Relaxed structures from a DFT study of interstitial H in GeSi (F-43m)

They can include metastable forms and reference structures, such as a clean host or a free molecule. Learned potentials proposed many of the starting structures, and made any amorphous part.

A periodic cell (Ge27HSi27, charge +1), relaxed in r2SCAN:
55
Lattice="-8.3202 0 8.3202 0 8.3202 8.3202 -8.3202 8.3202 0" pbc="T T T"
Ge -2.779 2.773 0.019
Ge -5.479 5.48 0.028
Ge -0.241 0.267 0.239
Ge -2.816 0.014 2.817
Ge -5.551 2.773 2.78
Ge -0.016 2.778 2.787
Ge -2.776 5.532 2.779
Ge -8.302 5.561 2.767
Ge -5.536 8.3 2.782
Si -4.165 4.16 4.168
Si -6.931 6.94 4.168
Si -9.711 9.71 4.177
Ge -5.531 0.026 5.531
Ge -8.31 2.795 5.531
Ge -11.08 5.548 5.54
Ge -5.547 5.546 5.548
Ge -0.026 5.488 5.489
Ge -8.319 8.319 5.549
Ge -2.784 8.301 5.533
Ge -5.541 11.077 5.541
Ge -11.099 11.094 5.556
Si -6.935 4.172 6.935
Si -9.703 6.937 6.933
Si -4.167 6.941 6.932
Si -6.93 9.706 6.931
Si -9.702 12.476 6.942
Si -12.473 9.709 6.951
Ge -5.535 2.794 8.31
Ge -8.319 5.549 8.319
Ge -2.767 5.561 8.304
Ge -11.084 8.315 8.321
Ge -5.548 8.319 8.319
Ge -8.313 11.085 8.316
Si -9.701 4.169 9.705
Si -12.463 6.937 9.707
Si -6.932 6.937 9.703
Si -9.703 9.712 9.703
Si -4.174 9.708 9.712
Si -12.464 12.497 9.7
Si -6.937 12.475 9.704
Si -15.201 9.762 9.756
Si -9.774 15.257 9.775
Ge -5.542 5.549 11.082
Ge -8.32 8.316 11.084
Ge -11.085 11.098 11.082
Si -9.705 6.939 12.466
Si -12.469 9.715 12.466
Si -6.948 9.709 12.472
Si -15.232 12.462 12.457
Si -9.701 12.497 12.46
Si -12.491 15.252 12.492
Si -15.067 15.03 15.076
Si -9.752 9.759 15.194
Si -12.45 12.457 15.231
H -16.007 15.746 16.056

A periodic cell (Ge27HSi27, charge -1), relaxed in r2SCAN:
55
Lattice="-8.3202 0 8.3202 0 8.3202 8.3202 -8.3202 8.3202 0" pbc="T T T"
Ge -5.563 8.28 2.749
Ge -2.739 5.538 2.809
Ge -8.304 11.09 2.795
Si -6.955 6.915 4.143
Si -9.722 9.716 4.149
Si -4.148 4.144 4.161
Ge -5.564 5.522 5.528
Ge -8.344 8.301 5.527
Ge -2.783 8.294 5.529
Ge -5.561 11.074 5.522
Ge -11.075 11.091 5.569
Si -6.952 4.144 6.919
Si -9.727 6.915 6.915
Si -4.178 6.918 6.919
Si -12.496 9.682 6.916
Si -6.955 9.699 6.915
Si -9.674 12.517 6.907
H -14.139 8.253 8.046
Ge -5.576 2.732 8.293
Ge -8.342 5.523 8.307
Ge -2.799 5.51 8.302
Ge -11.12 8.282 8.307
Ge -5.567 8.306 8.302
Ge -8.348 11.076 8.308
Ge -2.791 11.101 8.31
Ge -5.524 13.815 8.344
Ge -0.098 8.333 8.357
Si -9.709 4.143 9.72
Si -12.457 6.883 9.731
Si -6.949 6.919 9.691
Si -15.275 9.684 9.696
Si -9.727 9.675 9.686
Si -4.184 9.711 9.687
Si -12.515 12.448 9.676
Si -6.954 12.466 9.688
Si -9.767 15.241 9.697
Ge -5.568 5.51 11.072
Ge -8.34 8.294 11.088
Ge -2.795 8.319 11.073
Ge -11.12 11.061 11.068
Ge -5.559 11.103 11.08
Ge -8.352 13.852 11.069
Si -6.942 9.706 12.442
Si -12.49 15.241 12.421
Si -9.648 6.893 12.543
Si -12.503 9.675 12.46
Si -15.281 12.515 12.517
Si -9.729 12.457 12.459
Ge -5.511 8.333 13.768
Ge -11.119 13.851 13.838
Ge -8.338 11.066 13.852
Ge -16.484 13.977 14.027
Si -9.747 9.705 15.247
Si -12.501 12.465 15.234
Si -15.002 15.541 15.504

A periodic cell (Ge27HSi27, atomic moments summing to 0.4 μB), relaxed in r2SCAN:
55
Lattice="-8.3202 0 8.3202 0 8.3202 8.3202 -8.3202 8.3202 0" pbc="T T T"
Ge -5.492 5.492 0.017
Ge -0.268 0.241 0.271
Ge -8.318 5.55 2.772
Ge -2.768 5.538 2.771
Ge -5.542 8.307 2.774
Ge -8.317 11.098 2.785
Si -4.159 4.161 4.161
Si -6.935 6.937 4.163
Si -9.709 9.709 4.158
Ge -5.516 0.018 5.514
Ge -8.316 2.773 5.544
Ge -5.546 5.545 5.548
Ge -0.013 5.496 5.497
Ge -8.322 8.322 5.547
Ge -2.773 8.308 5.543
Ge -5.544 11.089 5.545
Ge -11.091 11.092 5.552
Si -6.934 4.164 6.934
Si -9.706 6.935 6.931
Si -4.16 6.937 6.937
Si -12.479 9.712 6.94
Si -6.93 9.71 6.931
Si -9.703 12.488 6.937
Ge -5.548 2.771 8.319
Ge -8.321 5.545 8.322
Ge -11.091 8.317 8.319
Ge -5.545 8.322 8.322
Ge -8.318 11.093 8.32
Ge -2.78 11.095 8.318
Ge -11.09 13.869 8.321
Si -9.702 4.158 9.705
Si -12.474 6.933 9.706
Si -6.929 6.935 9.706
Si -9.707 9.714 9.707
Si -4.157 9.709 9.711
Si -12.484 12.489 9.706
Si -6.934 12.488 9.704
Si -15.233 9.746 9.753
Si -9.771 15.257 9.776
Ge -8.318 8.317 11.09
Ge -11.094 11.098 11.094
Ge -5.549 11.092 11.092
Ge -13.869 13.866 11.1
Ge -11.125 16.634 11.128
Si -9.702 6.935 12.476
Si -12.478 9.709 12.479
Si -6.938 9.712 12.476
Si -15.253 12.469 12.467
Si -9.705 12.49 12.482
Si -12.493 15.257 12.493
Ge -11.098 13.865 13.868
Si -15.017 15.023 15.02
Si -9.746 9.746 15.228
Si -12.462 12.464 15.255
H -15.947 15.845 15.968

A periodic cell (Ge27HSi27, charge +1), relaxed in r2SCAN:
55
Lattice="-8.3202 0 8.3202 0 8.3202 8.3202 -8.3202 8.3202 0" pbc="T T T"
Ge -5.527 2.77 2.768
Ge -8.296 5.537 2.767
Ge -5.443 8.236 2.793
Ge -0.204 3.032 2.998
Si -4.141 4.154 4.155
Si -6.907 6.918 4.15
Si -9.732 9.69 4.202
Ge -8.301 2.771 5.531
Ge -11.068 5.55 5.531
Ge -5.521 5.537 5.545
Ge -13.846 8.326 5.541
Ge -8.272 8.324 5.534
Ge -11.084 11.105 5.565
Ge -8.319 13.912 5.595
Si -6.918 4.156 6.917
Si -9.676 6.943 6.906
Si -4.143 6.931 6.934
Si -12.443 9.702 6.92
Si -6.912 9.713 6.937
Si -9.69 12.488 6.953
Ge -13.846 5.536 8.314
Ge -8.28 5.562 8.294
Ge -11.054 8.315 8.306
Ge -5.528 8.314 8.313
Ge -0.029 8.306 8.309
Ge -13.807 11.107 8.276
Ge -8.297 11.092 8.321
Ge -11.088 13.864 8.33
Si -15.025 9.506 9.542
Si -9.716 4.197 9.631
Si -12.413 6.895 9.679
Si -6.916 6.944 9.704
Si -9.682 9.708 9.701
Si -4.151 9.712 9.699
Si -12.463 12.477 9.722
Si -6.91 12.481 9.703
Si -9.697 15.245 9.722
H -15.67 10.385 10.635
Ge -11.057 5.533 11.106
Ge -5.529 5.559 11.087
Ge -8.297 8.324 11.09
Ge -2.765 8.325 11.079
Ge -11.065 11.086 11.088
Si -9.682 6.947 12.477
Si -12.449 9.713 12.474
Si -6.911 9.712 12.475
Si -9.687 12.484 12.471
Si -12.46 15.264 12.476
Si -15.208 12.566 12.558
Ge -11.078 8.311 13.867
Ge -13.848 11.079 13.864
Si -9.692 9.722 15.234
Si -12.462 12.493 15.232
Si -15.221 15.279 15.272
Ge -11.096 11.08 16.617

A periodic cell (Ge27HSi27, charge +1), relaxed in r2SCAN:
55
Lattice="-8.3202 0 8.3202 0 8.3202 8.3202 -8.3202 8.3202 0" pbc="T T T"
Ge -2.819 2.818 0.076
Ge -5.585 2.779 2.81
Ge -2.843 5.527 2.786
Ge -5.593 8.304 2.777
Ge -8.345 11.076 2.794
Si -4.198 4.158 4.206
Si -6.976 6.94 4.174
Si -9.736 9.706 4.179
Ge -8.353 2.795 5.562
Ge -5.591 5.557 5.559
Ge -8.355 8.316 5.564
Ge -11.121 11.081 5.566
Ge -5.553 11.077 5.589
Ge -8.244 13.771 5.59
Ge -3.019 8.581 5.811
Si -12.514 9.711 6.95
Si -6.961 9.695 6.948
Si -9.724 12.46 6.943
Si -6.964 4.176 6.955
Si -9.738 6.938 6.95
Si -4.236 6.916 7.006
Ge -5.577 2.777 8.326
Ge -8.351 5.557 8.34
Ge -11.125 8.319 8.328
Ge -8.337 11.082 8.337
Ge -11.093 13.864 8.329
Ge -8.346 16.623 8.346
Ge -5.589 8.333 8.37
Ge -5.577 13.858 8.35
Si -12.509 6.947 9.715
Si -6.95 6.928 9.726
Si -15.279 9.716 9.713
Si -9.738 9.705 9.708
Si -12.497 12.483 9.699
Si -6.965 12.478 9.73
Si -9.739 15.259 9.731
Si -9.714 4.18 9.751
Si -4.193 9.718 9.753
Ge -8.31 8.347 11.082
Ge -2.801 8.318 11.117
Ge -11.101 11.107 11.089
Ge -13.867 13.862 11.099
Ge -8.351 13.864 11.106
Si -9.506 6.72 12.33
Si -12.53 9.738 12.433
Si -6.96 9.714 12.523
Si -15.221 12.435 12.469
Si -9.74 12.496 12.496
Si -12.504 15.257 12.498
H -10.165 7.559 13.479
Ge -11.123 13.869 13.887
Ge -13.889 16.634 13.885
Si -12.501 12.495 15.28
Si -15.264 15.259 15.275
Si -9.698 9.799 15.362

A periodic cell (Ge27HSi27, atomic moments summing to 0.6 μB), relaxed in r2SCAN:
55
Lattice="-8.3202 0 8.3202 0 8.3202 8.3202 -8.3202 8.3202 0" pbc="T T T"
Ge -5.556 2.806 2.758
Ge -8.329 5.582 2.753
Ge -8.427 11.007 2.864
Si -4.188 4.223 4.135
Si -6.92 6.957 4.134
Si -10.018 9.449 4.437
H -10.986 8.64 5.364
Ge -5.523 0.04 5.515
Ge -8.328 2.8 5.527
Ge -11.089 5.583 5.523
Ge -5.571 5.576 5.545
Ge -2.831 2.913 5.582
Ge -8.262 8.307 5.566
Si -6.949 4.171 6.937
Si -9.685 6.93 6.937
Si -4.176 6.966 6.918
Si -12.489 9.745 6.925
Si -6.931 9.743 6.925
Si -9.705 12.545 6.934
Ge -11.107 2.808 8.301
Ge -5.59 2.778 8.343
Ge -8.341 5.533 8.337
Ge -13.868 5.584 8.296
Ge -2.801 5.577 8.31
Ge -5.569 8.34 8.31
Ge -11.084 8.356 8.279
Ge -8.33 11.128 8.303
Si -9.714 4.135 9.745
Si -6.95 6.94 9.7
Si -12.474 6.976 9.668
Si -15.309 9.719 9.737
Si -9.713 9.734 9.686
Si -4.183 9.741 9.674
Si -12.506 12.493 9.7
Si -6.937 12.517 9.686
Si -9.708 15.275 9.66
Ge -2.821 8.304 10.997
Ge -5.584 5.537 11.093
Ge -11.106 5.587 11.066
Ge -13.861 8.345 11.067
Ge -8.327 8.348 11.075
Ge -11.098 11.119 11.075
Si -12.498 15.254 12.441
Si -9.718 6.964 12.465
Si -12.488 9.737 12.465
Si -6.938 9.733 12.463
Si -15.312 12.458 12.466
Si -9.712 12.507 12.461
Ge -8.316 5.592 13.853
Ge -11.105 8.35 13.851
Ge -13.869 11.128 13.856
Si -9.719 9.737 15.236
Si -12.481 12.518 15.232
Si -15.237 15.298 15.222
Ge -8.319 8.346 16.605

A periodic cell (Ge27HSi27, charge -1), relaxed in r2SCAN:
55
Lattice="-8.3202 0 8.3202 0 8.3202 8.3202 -8.3202 8.3202 0" pbc="T T T"
Ge -5.529 5.52 0.049
Ge -5.558 2.795 2.77
Ge -8.35 5.564 2.786
Ge -5.564 8.34 2.782
Ge -8.32 11.058 2.769
Si -4.174 4.186 4.169
Si -6.953 6.955 4.171
Si -9.736 9.71 4.157
Ge -5.531 0.123 5.536
Ge -0.06 5.52 5.532
Ge -8.349 2.788 5.569
Ge -2.777 2.799 5.556
Ge -11.122 5.548 5.579
Ge -5.564 5.567 5.56
Ge -8.343 8.338 5.564
Ge -2.783 8.34 5.566
Ge -5.564 11.112 5.569
Si -6.949 4.181 6.948
Si -9.727 6.948 6.947
Si -4.175 6.954 6.951
Si -6.952 9.727 6.951
Si -12.482 9.771 6.955
Si -9.739 12.508 6.955
Ge -8.342 5.556 8.34
Ge -11.117 8.338 8.33
Ge -5.565 8.337 8.342
Ge -8.342 11.114 8.337
Ge -2.759 11.053 8.327
Ge -5.57 2.791 8.351
Ge -2.791 5.565 8.351
Si -9.715 4.15 9.72
Si -12.496 6.95 9.727
Si -6.948 6.947 9.725
Si -15.295 9.67 9.669
Si -9.727 9.726 9.727
Si -4.155 9.704 9.737
Si -12.507 12.511 9.731
Si -6.955 12.509 9.729
Si -9.696 15.3 9.695
Ge -5.58 5.549 11.123
Ge -11.098 5.554 11.095
Ge -8.331 8.335 11.116
Ge -11.116 11.113 11.116
Ge -11.112 16.592 11.119
Si -9.731 6.95 12.494
Si -12.502 9.724 12.504
Si -6.954 9.765 12.482
Si -15.289 12.473 12.484
Si -9.728 12.509 12.505
Si -12.547 15.241 12.546
H -14.023 14.224 13.968
Si -15.012 15.049 15.005
Si -9.663 9.665 15.297
Si -12.469 12.461 15.297
Ge -16.54 16.494 16.548

A periodic cell (Ge27HSi27, charge -1), relaxed in r2SCAN:
55
Lattice="-8.3202 0 8.3202 0 8.3202 8.3202 -8.3202 8.3202 0" pbc="T T T"
Ge -5.578 8.302 2.749
Ge -5.499 2.728 2.786
Ge -0.026 2.753 2.766
Ge -2.793 5.528 2.768
Si -6.963 6.915 4.137
Si -9.75 9.7 4.149
Si -4.125 4.125 4.194
Ge -5.566 5.525 5.515
Ge -13.835 8.3 5.539
Ge -8.339 8.312 5.521
Ge -2.797 8.304 5.531
Ge -5.577 11.087 5.528
Ge -10.986 11.149 5.636
Si -6.958 4.154 6.912
Si -9.73 6.931 6.913
Si -4.221 6.943 6.911
Si -12.464 9.731 6.909
Si -6.966 9.705 6.92
Si -9.6 12.648 7.083
H -8.711 13.988 8.218
Ge -5.579 2.748 8.298
Ge -8.343 5.54 8.301
Ge -2.92 5.53 8.317
Ge -11.12 8.307 8.31
Ge -5.572 8.334 8.311
Ge -8.314 11.075 8.343
Ge -2.795 11.073 8.307
Ge -5.577 13.838 8.315
Si -9.59 15.079 9.508
Si -9.724 4.151 9.691
Si -12.503 6.913 9.691
Si -6.959 6.938 9.691
Si -15.285 9.705 9.686
Si -9.733 9.703 9.691
Si -4.125 9.652 9.722
Si -6.897 12.425 9.737
Si -12.565 12.469 9.708
Ge -10.999 16.534 11.022
Ge -5.583 5.548 11.094
Ge -8.339 8.328 11.082
Ge -11.131 11.09 11.071
Ge -8.316 13.811 11.081
Si -12.465 15.268 12.439
Si -9.719 6.932 12.457
Si -12.51 9.696 12.462
Si -6.921 9.688 12.478
Si -15.284 12.482 12.455
Si -9.731 12.473 12.463
Ge -8.315 5.56 13.831
Ge -8.338 11.078 13.837
Ge -11.121 13.852 13.85
Si -9.725 9.709 15.228
Si -12.504 12.471 15.244
Si -15.262 15.242 15.242
Ge -8.317 8.335 16.591

A periodic cell (Ge64HSi64, charge -1), relaxed in r2SCAN:
129
Lattice="-11.0936 0 11.0936 0 11.0936 11.0936 -11.0936 11.0936 0" pbc="T T T"
Ge -5.535 2.779 2.785
Ge -8.318 5.546 2.78
Ge -11.092 8.319 2.778
Ge -13.858 11.099 2.782
Si -4.139 4.166 4.17
Si -6.927 6.935 4.163
Si -9.704 9.712 4.163
Si -12.473 12.497 4.168
Ge -13.863 8.319 5.549
Ge -8.317 8.321 5.549
Ge -8.315 2.772 5.55
Ge -11.09 5.544 5.55
Ge -5.538 5.547 5.552
Ge -16.622 11.1 5.567
Ge -11.089 11.099 5.551
Ge -13.837 13.891 5.568
Si -6.926 4.16 6.938
Si -9.703 6.934 6.938
Si -4.152 6.936 6.94
Si -12.478 9.712 6.937
Si -6.931 9.711 6.938
Si -15.233 12.497 6.933
Si -9.703 12.491 6.937
Si -12.432 15.303 6.914
Ge -11.09 2.772 8.325
Ge -13.861 5.546 8.322
Ge -8.315 5.545 8.325
Ge -11.091 8.321 8.323
Ge -5.543 8.322 8.325
Ge -13.868 11.093 8.327
Ge -8.317 11.099 8.324
Ge -16.638 13.858 8.326
Ge -11.104 13.872 8.319
Ge -13.866 16.623 8.318
Ge -0.08 8.351 8.363
Ge -8.281 16.576 8.359
Si -9.703 4.161 9.714
Si -12.477 6.935 9.714
Si -6.928 6.935 9.713
Si -15.257 9.698 9.701
Si -9.703 9.711 9.71
Si -4.156 9.713 9.712
Si -18.034 12.469 9.7
Si -12.477 12.479 9.707
Si -6.929 12.489 9.711
Si -15.255 15.249 9.707
Si -9.71 15.236 9.716
Si -12.514 18.023 9.719
Ge -13.855 2.779 11.105
Ge -11.089 5.548 11.102
Ge -16.621 5.554 11.113
Ge -13.866 8.321 11.1
Ge -8.316 8.322 11.098
Ge -22.168 11.1 11.112
Ge -16.642 11.085 11.092
Ge -11.087 11.097 11.101
Ge -5.543 11.099 11.098
Ge -19.408 13.858 11.095
Ge -13.867 13.861 11.096
Ge -8.315 13.871 11.105
Ge -16.633 16.639 11.101
Ge -11.093 16.644 11.092
Ge -13.868 19.417 11.107
Ge -8.321 19.402 11.087
Si -12.47 4.166 12.502
Si -15.229 6.929 12.505
Si -9.701 6.936 12.489
Si -18.033 9.698 12.477
Si -12.473 9.703 12.485
Si -6.928 9.713 12.484
Si -20.801 12.497 12.501
Si -15.254 12.474 12.481
Si -9.697 12.488 12.486
Si -4.153 12.487 12.487
Si -18.027 15.25 12.48
Si -12.48 15.256 12.479
Si -6.921 15.259 12.49
Si -15.248 18.038 12.485
Si -9.704 18.03 12.485
Si -12.474 20.812 12.487
Ge -13.828 5.565 13.906
Ge -16.635 8.321 13.868
Ge -11.1 8.31 13.879
Ge -19.408 11.093 13.866
Ge -13.864 11.087 13.87
Ge -8.311 11.109 13.868
Ge -22.165 13.892 13.898
Ge -16.639 13.861 13.867
Ge -11.095 13.865 13.869
Ge -19.416 16.623 13.869
Ge -13.866 16.641 13.868
Ge -16.625 19.418 13.866
Si -9.703 9.719 15.228
Si -18.013 18.024 15.219
Si -12.417 6.904 15.318
Si -15.25 9.703 15.261
Si -18.027 12.479 15.257
Si -12.475 12.474 15.258
Si -6.917 12.483 15.264
Si -20.82 15.304 15.304
Si -15.255 15.256 15.254
Si -9.704 15.251 15.256
Si -12.478 18.028 15.256
Si -15.246 20.812 15.261
Ge -13.856 8.31 16.635
Ge -8.275 8.351 16.558
Ge -16.634 11.097 16.647
Ge -11.087 11.086 16.648
Ge -19.415 13.872 16.631
Ge -13.865 13.865 16.639
Ge -16.641 16.644 16.641
Ge -22.034 16.768 16.796
Si -12.506 9.72 18.031
Si -15.248 12.488 18.037
Si -9.703 12.482 18.032
Si -18.017 15.235 18.025
Si -12.478 15.251 18.03
Si -15.249 18.029 18.031
Si -18.027 20.795 18.019
Si -20.53 18.306 18.295
H -19.624 19.289 19.201
Ge -13.867 11.109 19.422
Ge -16.628 13.871 19.42
Ge -16.647 19.402 19.413
Ge -19.419 22.172 19.409
Si -12.47 12.483 20.817
Si -15.244 15.259 20.813
Si -18.013 18.005 20.814
Si -20.81 20.796 20.801

A periodic cell (Ge64HSi64, charge +1), relaxed in r2SCAN:
129
Lattice="-11.0936 0 11.0936 0 11.0936 11.0936 -11.0936 11.0936 0" pbc="T T T"
Ge -2.804 2.799 0.021
Ge -5.532 5.529 0.013
Ge -8.254 8.251 0.015
Ge -0.261 0.257 0.261
Ge -2.825 0.021 2.825
Ge -5.558 2.781 2.783
Ge -0.022 2.803 2.809
Ge -8.324 5.548 2.781
Ge -2.779 5.55 2.779
Ge -11.085 8.321 2.782
Ge -5.547 8.318 2.778
Ge -8.317 11.079 2.782
Si -4.163 4.162 4.164
Si -6.936 6.934 4.163
Si -9.709 9.708 4.17
Si -12.488 12.483 4.183
Ge -5.55 0.009 5.55
Ge -8.32 2.776 5.548
Ge -0.011 5.533 5.536
Ge -11.091 5.551 5.545
Ge -2.778 8.317 5.546
Ge -5.547 11.089 5.547
Ge -8.321 13.857 5.546
Ge -2.783 2.78 5.56
Ge -5.549 5.548 5.55
Ge -13.864 8.319 5.55
Ge -8.321 8.319 5.551
Ge -11.095 11.093 5.556
Si -6.937 4.162 6.937
Si -9.709 6.935 6.936
Si -4.162 6.934 6.937
Si -12.482 9.706 6.938
Si -6.934 9.707 6.935
Si -15.255 12.478 6.943
Si -9.707 12.478 6.938
Si -12.482 15.253 6.942
Ge -8.279 0.031 8.28
Ge -11.085 2.789 8.314
Ge -5.549 2.777 8.32
Ge -13.864 5.547 8.32
Ge -2.78 5.547 8.324
Ge -8.322 5.551 8.322
Ge -16.63 8.315 8.32
Ge -11.092 8.322 8.322
Ge -5.551 8.319 8.321
Ge -0.017 8.254 8.259
Ge -13.865 11.094 8.325
Ge -8.321 11.09 8.321
Ge -2.783 11.078 8.315
Ge -11.095 13.864 8.322
Ge -5.545 13.858 8.321
Ge -8.315 16.619 8.315
Si -9.71 4.17 9.71
Si -12.481 6.936 9.706
Si -6.936 6.935 9.709
Si -15.249 9.703 9.707
Si -9.708 9.707 9.708
Si -4.17 9.707 9.708
Si -18.016 12.482 9.72
Si -12.479 12.479 9.711
Si -6.937 12.478 9.706
Si -9.706 15.245 9.706
Si -15.255 15.251 9.711
Si -12.479 18.018 9.715
Ge -8.315 2.788 11.086
Ge -11.095 5.554 11.095
Ge -5.546 5.551 11.092
Ge -13.865 8.319 11.096
Ge -8.322 8.322 11.093
Ge -2.783 8.32 11.087
Ge -16.632 11.09 11.095
Ge -11.095 11.092 11.095
Ge -5.553 11.093 11.094
Ge -13.867 13.866 11.094
Ge -8.321 13.864 11.095
Ge -11.091 16.631 11.092
Si -12.482 4.173 12.483
Si -15.252 6.936 12.482
Si -9.706 6.936 12.48
Si -18.018 9.707 12.478
Si -12.481 9.707 12.481
Si -6.937 9.707 12.481
Si -20.768 12.542 12.542
Si -15.251 12.479 12.481
Si -9.71 12.479 12.479
Si -4.181 12.483 12.488
Si -12.479 15.249 12.48
Si -18.02 15.257 12.483
Si -6.942 15.253 12.484
Si -15.253 18.024 12.484
Si -9.713 18.018 12.479
Si -12.56 20.779 12.56
Ge -8.32 5.548 13.864
Ge -11.096 8.32 13.865
Ge -5.551 8.32 13.864
Ge -13.867 11.092 13.867
Ge -8.325 11.094 13.865
Ge -16.638 13.865 13.865
Ge -11.094 13.865 13.867
Ge -13.865 16.636 13.865
Si -9.707 9.703 15.249
Si -12.481 6.936 15.252
Si -15.253 9.707 15.253
Si -18.022 12.478 15.252
Si -12.481 12.479 15.251
Si -6.942 12.478 15.253
Si -20.791 15.26 15.263
Si -15.254 15.253 15.254
Si -9.711 15.251 15.255
Si -18.023 18.022 15.25
Si -12.483 18.024 15.251
Si -15.277 20.788 15.277
Ge -8.319 8.316 16.631
Ge -11.094 11.091 16.632
Ge -13.866 13.866 16.638
Ge -16.64 16.638 16.641
Si -12.478 9.707 18.017
Si -15.252 12.478 18.021
Si -9.718 12.482 18.016
Si -18.02 15.24 18.02
Si -12.483 15.258 18.019
Si -20.784 17.985 17.992
Si -15.249 18.022 18.023
Si -18.01 20.786 18.011
Si -20.591 20.58 20.593
Si -12.538 12.538 20.764
Si -15.259 15.257 20.792
Si -17.988 17.982 20.785
H -21.542 21.334 21.579

A periodic cell (Ge64HSi64, charge -1), relaxed in r2SCAN:
129
Lattice="-11.0936 0 11.0936 0 11.0936 11.0936 -11.0936 11.0936 0" pbc="T T T"
Ge -5.536 2.781 2.784
Ge -8.314 5.547 2.771
Ge -11.093 8.323 2.773
Ge -5.546 8.319 2.774
Ge -13.858 11.1 2.783
Si -4.142 4.164 4.172
Si -6.929 6.931 4.165
Si -9.704 9.708 4.163
Si -12.472 12.495 4.168
Ge -8.315 2.77 5.549
Ge -13.867 8.323 5.548
Ge -11.089 5.546 5.552
Ge -5.54 5.548 5.554
Ge -8.315 8.323 5.551
Ge -16.628 11.103 5.569
Ge -11.09 11.097 5.551
Ge -13.836 13.893 5.569
Si -6.929 4.159 6.937
Si -9.702 6.936 6.938
Si -4.149 6.934 6.939
Si -12.477 9.708 6.936
Si -6.928 9.71 6.94
Si -15.233 12.496 6.932
Si -9.703 12.487 6.937
Si -12.423 15.302 6.906
Ge -11.091 2.77 8.326
Ge -13.869 5.547 8.327
Ge -8.316 5.548 8.325
Ge -11.09 8.323 8.326
Ge -5.538 8.322 8.324
Ge -13.867 11.094 8.325
Ge -8.317 11.099 8.324
Ge -16.637 13.863 8.325
Ge -11.104 13.871 8.318
Ge -13.858 16.624 8.314
Ge -0.081 8.353 8.357
Ge -8.279 16.584 8.362
Si -9.704 4.159 9.711
Si -12.475 6.931 9.711
Si -6.929 6.938 9.711
Si -15.255 9.699 9.704
Si -9.7 9.71 9.713
Si -4.155 9.712 9.712
Si -18.032 12.474 9.701
Si -12.476 12.478 9.71
Si -6.928 12.486 9.712
Si -9.707 15.234 9.712
Si -15.251 15.252 9.706
Si -12.508 18.021 9.718
Ge -13.857 2.781 11.105
Ge -11.086 5.549 11.102
Ge -16.618 5.564 11.117
Ge -13.867 8.319 11.095
Ge -8.316 8.322 11.102
Ge -22.165 11.103 11.107
Ge -16.643 11.089 11.091
Ge -11.091 11.093 11.102
Ge -5.542 11.099 11.099
Ge -19.41 13.863 11.097
Ge -13.866 13.865 11.096
Ge -8.316 13.87 11.104
Ge -16.638 16.64 11.097
Ge -11.09 16.641 11.09
Ge -13.868 19.418 11.107
Ge -8.323 19.41 11.087
Si -12.469 4.165 12.498
Si -15.226 6.93 12.508
Si -9.7 6.934 12.492
Si -18.031 9.699 12.479
Si -12.48 9.7 12.484
Si -6.927 9.712 12.486
Si -20.802 12.497 12.501
Si -15.253 12.475 12.481
Si -9.699 12.485 12.482
Si -4.153 12.485 12.488
Si -18.028 15.252 12.483
Si -12.475 15.253 12.482
Si -6.917 15.257 12.483
Si -15.249 18.03 12.484
Si -9.704 18.029 12.481
Si -12.473 20.813 12.482
Ge -13.833 5.56 13.901
Ge -11.103 8.313 13.874
Ge -19.409 11.094 13.867
Ge -13.864 11.092 13.871
Ge -8.313 11.11 13.867
Ge -22.166 13.894 13.898
Ge -16.638 13.865 13.869
Ge -11.088 13.868 13.873
Ge -19.419 16.624 13.877
Ge -13.863 16.64 13.871
Ge -16.627 19.417 13.867
Si -9.707 9.717 15.225
Si -18.015 18.022 15.227
Si -12.426 6.907 15.307
Si -15.251 9.7 15.254
Si -18.025 12.478 15.258
Si -12.474 12.478 15.26
Si -6.916 12.481 15.261
Si -20.828 15.303 15.311
Si -15.252 15.253 15.259
Si -9.697 15.255 15.257
Si -12.476 18.03 15.258
Si -15.252 20.813 15.261
Ge -13.86 8.313 16.63
Ge -8.284 8.354 16.559
Ge -16.633 11.093 16.643
Ge -11.088 11.087 16.646
Ge -19.417 13.871 16.631
Ge -13.862 13.868 16.646
Ge -16.643 16.641 16.644
Ge -22.043 16.786 16.786
Si -12.508 9.717 18.026
Si -15.252 12.484 18.034
Si -9.7 12.478 18.033
Si -18.022 15.235 18.027
Si -12.477 15.255 18.037
Si -15.252 18.03 18.03
Si -18.03 20.794 18.016
Si -20.532 18.305 18.295
H -19.59 19.23 19.233
Ge -13.867 11.109 19.421
Ge -16.63 13.871 19.418
Ge -16.647 19.411 19.412
Ge -19.416 22.173 19.413
Si -12.473 12.482 20.818
Si -15.251 15.257 20.817
Si -18.012 18.015 20.815
Si -20.813 20.794 20.798
